Relaxed structures: TlSbO3

In TlSbO3, one O atom in 18 was replaced by F, S or Cl. All runs used one cell of 30 atoms, in which the atoms and the lattice relaxed.

TlSbO3 (R-3), relaxed in HSE06 (doubtful: it relaxed to a cell whose proportions differ from the given one's by over 8%):
{"group": "R-3", "cell": {"a": 5.315, "c": 25.173}, "sites": [["O", "18f", 0, 0.3807, 0.0437], ["Sb", "6c", 0, 0, 0.3333], ["Tl", "6c", 0, 0, 0.1053]]}

TlSbO3 (R-3), relaxed in r2SCANh:
{"group": "R-3", "cell": {"a": 5.307, "c": 22.572}, "sites": [["O", "18f", 0, 0.6197, 0.0487], ["Sb", "6c", 0, 0, 0.3333], ["Tl", "6c", 0, 0, 0.1167]]}

F substituting for O in TlSbO3 (R-3), 1 in 18, spin-polarized, relaxed in r2SCAN (doubtful: the result may have an error that comes from the set-up or the analysis):
30
Lattice="2.6474 -1.5916 -7.2609 0.0629 9.4479 0.0449 8.0166 -4.6691 0.0021" pbc="T T T"
Sb 10.666 -3.118 -7.2
Sb 8.076 1.617 -7.198
Sb 2.669 4.631 -7.154
O 5.936 -1.502 -6.329
O 3.703 0.179 -6.192
O 9.019 -3.422 -6.115
O 9.014 0.25 -6.081
O 6.402 1.4 -6.103
O 8.712 3.162 -6.097
O 6.444 4.957 -6.11
O 3.213 3.063 -6.022
O 3.711 5.898 -6.018
Tl 7.946 -1.567 -4.698
Tl 5.317 3.173 -4.611
Tl 2.768 7.808 -4.615
Tl 2.73 4.73 -2.592
Tl 7.857 4.751 -2.634
Tl 5.351 0.028 -2.548
F 2.087 0.539 -1.479
O 4.395 -1.879 -1.161
O 7.071 -2.881 -1.077
O 4.385 1.937 -1.086
O 4.857 4.749 -1.075
O 7.326 0.026 -0.987
O 7.094 2.937 -1.002
O 1.704 3.111 -0.987
O 1.662 6.316 -1.008
Sb 2.736 1.729 0.003
Sb 5.455 6.304 0.04
Sb 2.722 7.773 0.018

F substituting for O in TlSbO3 (R-3), 1 in 18, spin-polarized, relaxed in PBEsol:
30
Lattice="2.6584 -1.59 -7.0781 0.0462 9.4582 0.0332 8.0735 -4.6888 0.0161" pbc="T T T"
Sb 5.403 0.133 -7.046
Sb 2.66 1.558 -7.03
Sb 8.109 1.608 -7.025
Sb 2.67 4.655 -7.006
O 5.962 -1.491 -6.079
O 3.716 0.205 -5.974
O 9.08 -3.427 -5.917
O 9.063 0.242 -5.903
O 6.434 1.411 -5.907
O 3.231 3.087 -5.86
O 8.755 3.155 -5.914
O 6.479 4.944 -5.909
O 3.701 5.925 -5.847
Tl 8.008 -1.563 -4.527
Tl 5.322 3.169 -4.45
Tl 2.75 7.822 -4.467
Tl 2.743 4.741 -2.57
Tl 7.893 4.745 -2.629
Tl 5.391 0.011 -2.523
F 2.074 0.429 -1.398
O 4.43 -1.883 -1.157
O 7.119 -2.897 -1.08
O 4.388 1.914 -1.089
O 4.879 4.743 -1.096
O 1.655 6.382 -1.056
O 7.396 0.01 -1.017
O 7.11 2.921 -1.039
O 1.708 3.071 -1.017
Sb 5.435 -3.157 0.002
Sb 2.742 7.785 0.038

F substituting for O in TlSbO3 (R-3), 1 in 18, spin-polarized, relaxed in HSE06 (doubtful: it relaxed to a cell whose proportions differ from the given one's by over 8%):
30
Lattice="2.6244 -1.5915 -8.2578 0.0424 9.4111 0.0517 8.0088 -4.6684 0.0249" pbc="T T T"
Sb 2.628 1.544 -8.195
Sb 8.033 1.586 -8.174
Sb 2.636 4.612 -8.155
Sb 8.061 4.674 -8.187
O 5.894 -1.508 -7.317
O 3.672 0.181 -7.182
O 8.988 -3.422 -7.101
O 8.972 0.221 -7.071
O 6.362 1.383 -7.092
O 8.669 3.125 -7.078
O 6.395 4.91 -7.101
O 3.192 3.055 -7.03
O 3.669 5.876 -7.03
Tl 7.893 -1.585 -5.66
Tl 5.281 3.162 -5.567
Tl 2.725 7.748 -5.589
Tl 5.366 0.007 -2.551
Tl 2.731 4.715 -2.59
Tl 7.75 4.731 -2.618
F 2.041 0.525 -1.445
O 4.411 -1.882 -1.136
O 4.369 1.91 -1.059
O 7.071 -2.888 -1.042
O 7.32 0.009 -0.961
O 7.071 2.913 -0.977
O 1.704 3.097 -0.975
O 4.849 4.718 -1.049
O 1.646 6.301 -1.01
Sb 2.721 1.717 0.018
Sb 2.713 7.732 0.026

F substituting for O in TlSbO3 (R-3), 1 in 18, spin-polarized, relaxed in r2SCANh (doubtful: the result may have an error that comes from the set-up or the analysis):
30
Lattice="2.6299 -1.5877 -7.3669 0.0643 9.413 0.0488 7.9819 -4.6505 0.0073" pbc="T T T"
Sb 10.615 -3.107 -7.3
Sb 8.037 1.61 -7.294
Sb 2.655 4.611 -7.254
O 5.904 -1.503 -6.448
O 3.68 0.171 -6.308
O 8.973 -3.409 -6.225
O 8.969 0.246 -6.185
O 6.365 1.394 -6.212
O 8.672 3.15 -6.203
O 6.406 4.937 -6.221
O 3.196 3.047 -6.131
O 3.693 5.875 -6.127
Tl 7.902 -1.566 -4.801
Tl 5.286 3.163 -4.712
Tl 2.754 7.774 -4.716
Tl 2.723 4.71 -2.586
Tl 7.807 4.736 -2.625
Tl 5.333 0.03 -2.543
F 2.072 0.553 -1.478
O 7.043 -2.87 -1.064
O 4.378 -1.868 -1.149
O 4.373 1.929 -1.071
O 4.838 4.733 -1.06
O 7.293 0.029 -0.97
O 7.07 2.929 -0.984
O 1.703 3.109 -0.975
O 1.661 6.283 -0.993
Sb 2.726 1.723 0.004
Sb 5.432 6.282 0.048
Sb 2.71 7.745 0.017

S substituting for O in TlSbO3 (R-3), 1 in 18, relaxed in r2SCAN:
30
Lattice="2.5263 -1.6739 -7.5825 -0.0011 9.3721 0.1327 8.0198 -4.6853 0.085" pbc="T T T"
Sb 2.538 1.475 -7.481
Sb 2.544 4.55 -7.452
Sb 7.921 -4.81 -7.449
Sb 7.926 1.462 -7.37
O 5.796 -1.689 -6.556
O 3.573 0.116 -6.437
O 3.568 5.886 -6.37
O 8.901 -3.5 -6.302
O 8.908 0.124 -6.263
O 6.234 1.186 -6.331
O 3.099 2.999 -6.309
O 6.222 4.794 -6.282
O 8.506 2.995 -6.218
Tl 7.804 -1.676 -4.883
Tl 5.138 2.936 -4.84
Tl 2.579 7.676 -4.812
Tl 7.296 4.735 -2.606
Tl 5.356 0.023 -2.499
Tl 2.779 4.701 -2.496
S 2.019 0.032 -1.696
O 4.414 -1.856 -1.035
O 4.413 1.89 -0.987
O 7.057 -2.866 -0.946
O 7.359 0.014 -0.883
O 7.058 2.899 -0.878
O 1.711 3.082 -0.946
O 4.837 4.704 -0.909
O 1.715 6.321 -0.915
Sb 2.706 1.634 0.029
Sb 2.704 7.737 0.115

S substituting for O in TlSbO3 (R-3), 1 in 18, relaxed in PBEsol:
30
Lattice="2.5208 -1.686 -7.3712 -0.0023 9.4087 0.1355 8.0482 -4.7048 0.0947" pbc="T T T"
Sb 2.531 1.476 -7.268
Sb 7.935 -4.834 -7.234
Sb 2.536 4.56 -7.238
Sb 7.938 1.462 -7.146
O 5.795 -1.703 -6.326
O 3.568 0.111 -6.21
O 8.915 -3.523 -6.071
O 6.238 1.181 -6.1
O 3.095 3.004 -6.083
O 6.226 4.811 -6.056
O 3.566 5.9 -6.144
O 8.924 0.121 -6.025
O 8.509 3.002 -5.98
Tl 7.795 -1.692 -4.696
Tl 5.148 2.954 -4.649
Tl 2.567 7.696 -4.627
Tl 7.353 4.744 -2.563
Tl 5.362 0.028 -2.463
Tl 2.805 4.722 -2.466
S 2.046 0.032 -1.705
O 4.427 -1.869 -1.048
O 4.426 1.901 -0.99
O 1.713 3.086 -0.96
O 7.084 -2.877 -0.948
O 7.384 0.012 -0.883
O 7.082 2.907 -0.874
O 4.865 4.721 -0.917
O 1.715 6.354 -0.929
Sb 2.712 1.639 0.034
Sb 2.71 7.769 0.117

S substituting for O in TlSbO3 (R-3), 1 in 18, relaxed in HSE06 (doubtful: it relaxed to a cell whose proportions differ from the given one's by over 8%):
30
Lattice="2.5173 -1.6558 -8.4701 -0.0023 9.3359 0.1334 8.0069 -4.6686 0.1077" pbc="T T T"
Sb 2.531 1.481 -8.374
Sb 7.905 -4.779 -8.322
Sb 2.532 4.543 -8.331
Sb 7.905 1.465 -8.234
O 5.771 -1.67 -7.447
O 3.556 0.118 -7.342
O 3.554 5.877 -7.26
O 8.882 -3.473 -7.185
O 6.209 1.198 -7.218
O 3.099 2.995 -7.203
O 6.207 4.792 -7.165
O 8.881 0.127 -7.135
O 8.485 2.995 -7.092
Tl 7.749 -1.688 -5.74
Tl 5.14 2.967 -5.686
Tl 2.567 7.648 -5.689
Tl 7.29 4.708 -2.583
Tl 5.352 0.037 -2.503
Tl 2.777 4.702 -2.498
S 2.032 0.024 -1.693
O 4.41 -1.849 -1.016
O 4.409 1.88 -0.964
O 7.047 -2.859 -0.922
O 7.354 0.014 -0.853
O 1.709 3.065 -0.947
O 4.833 4.683 -0.883
O 1.708 6.299 -0.901
O 7.046 2.887 -0.841
Sb 2.7 1.629 0.029
Sb 2.698 7.707 0.118

S substituting for O in TlSbO3 (R-3), 1 in 18, relaxed in r2SCANh:
30
Lattice="2.5206 -1.6637 -7.7024 -0.0016 9.3288 0.1316 7.9888 -4.6641 0.0837" pbc="T T T"
Sb 7.895 -4.785 -7.569
Sb 2.533 1.471 -7.605
Sb 2.537 4.532 -7.572
Sb 7.898 1.457 -7.491
O 5.779 -1.678 -6.683
O 3.561 0.114 -6.569
O 6.212 1.187 -6.462
O 3.556 5.865 -6.498
O 8.871 -3.478 -6.433
O 8.875 0.121 -6.393
O 3.097 2.987 -6.439
O 6.202 4.773 -6.409
O 8.482 2.983 -6.347
Tl 7.776 -1.672 -5.003
Tl 5.124 2.926 -4.957
Tl 2.575 7.645 -4.932
Tl 7.261 4.713 -2.605
Tl 5.336 0.025 -2.5
Tl 2.765 4.684 -2.495
S 2.009 0.029 -1.689
O 4.398 -1.845 -1.026
O 4.398 1.877 -0.98
O 7.03 -2.856 -0.941
O 7.33 0.014 -0.879
O 7.031 2.888 -0.872
O 1.706 3.069 -0.943
O 4.814 4.682 -0.902
O 1.709 6.29 -0.907
Sb 2.695 1.626 0.026
Sb 2.693 7.702 0.115

Cl substituting for O in TlSbO3 (R-3), 1 in 18, spin-polarized, relaxed in r2SCAN:
30
Lattice="2.6366 -1.7374 -7.7528 -0.0839 9.4578 0.1646 8.1001 -4.7974 -0.0129" pbc="T T T"
Sb 8.11 -4.969 -7.668
Sb 8.05 1.386 -7.609
Sb 2.607 1.496 -7.581
Sb 2.582 4.574 -7.606
O 5.966 -1.886 -6.823
O 3.637 5.929 -6.579
O 9.026 -3.61 -6.532
O 9.041 0.051 -6.507
O 6.388 1.118 -6.519
O 6.321 4.661 -6.451
O 3.653 0.24 -6.446
O 8.643 2.915 -6.445
O 3.136 3.053 -6.43
Tl 7.942 -1.775 -5.138
Tl 5.191 2.79 -5.006
Tl 2.654 7.715 -4.955
Tl 7.175 4.779 -2.669
Tl 5.395 0.026 -2.509
Tl 2.724 4.712 -2.505
Cl 2.063 -0.306 -2.055
O 4.445 -1.954 -1.077
O 4.407 1.913 -1.059
O 7.138 -2.939 -0.973
O 7.077 2.885 -0.959
O 4.851 4.713 -0.96
O 7.36 -0.027 -0.927
O 1.628 3.175 -0.927
O 1.67 6.336 -0.881
Sb 2.665 1.679 0.047
Sb 2.701 7.683 0.157

Cl substituting for O in TlSbO3 (R-3), 1 in 18, spin-polarized, relaxed in PBEsol:
30
Lattice="2.6235 -1.7514 -7.4924 -0.067 9.4938 0.1736 8.1366 -4.8012 0.0058" pbc="T T T"
Sb 8.121 -4.981 -7.409
Sb 8.082 1.398 -7.328
Sb 2.598 1.484 -7.34
Sb 2.583 4.577 -7.337
Sb 5.346 5.962 -7.297
O 5.95 -1.905 -6.514
O 9.043 -3.622 -6.26
O 3.641 5.916 -6.269
O 9.07 0.053 -6.211
O 3.636 0.211 -6.198
O 6.407 1.144 -6.232
O 8.675 2.937 -6.159
O 3.135 3.038 -6.167
O 6.344 4.667 -6.163
Tl 7.945 -1.79 -4.897
Tl 5.197 2.811 -4.761
Tl 2.652 7.739 -4.72
Tl 7.24 4.793 -2.622
Tl 5.419 0.03 -2.455
Tl 2.765 4.741 -2.467
Cl 2.056 -0.235 -1.964
O 4.447 -1.948 -1.076
O 4.455 1.93 -1.052
O 7.157 -2.924 -0.995
O 1.636 3.158 -0.957
O 4.905 4.742 -0.966
O 7.413 -0.009 -0.931
O 7.133 2.911 -0.938
O 1.69 6.385 -0.887
Sb 2.699 1.694 0.061

Cl substituting for O in TlSbO3 (R-3), 1 in 18, spin-polarized, relaxed in HSE06 (doubtful: it relaxed to a cell whose proportions differ from the given one's by over 8%):
30
Lattice="2.6203 -1.6833 -8.5342 -0.0795 9.425 0.1239 8.0928 -4.7777 0.0294" pbc="T T T"
Sb 8.087 -4.899 -8.423
Sb 8.032 1.432 -8.382
Sb 2.593 1.536 -8.383
Sb 2.566 4.605 -8.391
O 5.923 -1.818 -7.618
O 3.62 5.965 -7.388
O 9.009 -3.547 -7.297
O 9.012 0.102 -7.273
O 3.631 0.265 -7.27
O 6.357 1.173 -7.319
O 6.305 4.71 -7.255
O 8.618 2.963 -7.232
O 3.13 3.084 -7.233
Tl 2.7 -1.657 -5.876
Tl 7.89 -1.744 -5.893
Tl 5.206 2.865 -5.77
Tl 7.206 4.742 -2.66
Tl 5.405 0.048 -2.516
Tl 2.706 4.715 -2.525
Cl 2.105 -0.364 -2.098
O 4.443 -1.948 -1.043
O 4.419 1.904 -1.048
O 4.854 4.693 -0.953
O 7.127 -2.928 -0.941
O 7.359 -0.022 -0.889
O 7.078 2.874 -0.927
O 1.622 3.157 -0.947
O 1.664 6.311 -0.883
Sb 2.667 1.68 0.027
Sb 2.698 7.657 0.126

Cl substituting for O in TlSbO3 (R-3), 1 in 18, spin-polarized, relaxed in r2SCANh:
30
Lattice="2.6328 -1.7225 -7.896 -0.0869 9.4109 0.1589 8.0658 -4.7764 -0.0163" pbc="T T T"
Sb 8.083 -4.94 -7.81
Sb 8.018 1.382 -7.757
Sb 2.604 1.496 -7.724
Sb 2.575 4.56 -7.75
O 5.95 -1.865 -6.984
O 8.997 -3.586 -6.684
O 9.005 0.051 -6.663
O 6.361 1.117 -6.677
O 3.624 5.918 -6.743
O 3.646 0.242 -6.6
O 8.612 2.904 -6.601
O 3.135 3.047 -6.582
O 6.297 4.647 -6.609
Tl 7.91 -1.767 -5.284
Tl 2.735 -1.724 -5.257
Tl 5.183 2.785 -5.15
Tl 7.14 4.756 -2.669
Tl 5.374 0.031 -2.518
Tl 2.703 4.693 -2.506
Cl 2.065 -0.338 -2.076
O 4.432 -1.944 -1.07
O 4.384 1.897 -1.056
O 7.11 -2.932 -0.965
O 7.041 2.87 -0.958
O 4.822 4.687 -0.954
O 7.323 -0.03 -0.921
O 1.621 3.165 -0.921
O 1.659 6.298 -0.875
Sb 2.649 1.668 0.039
Sb 2.687 7.647 0.143
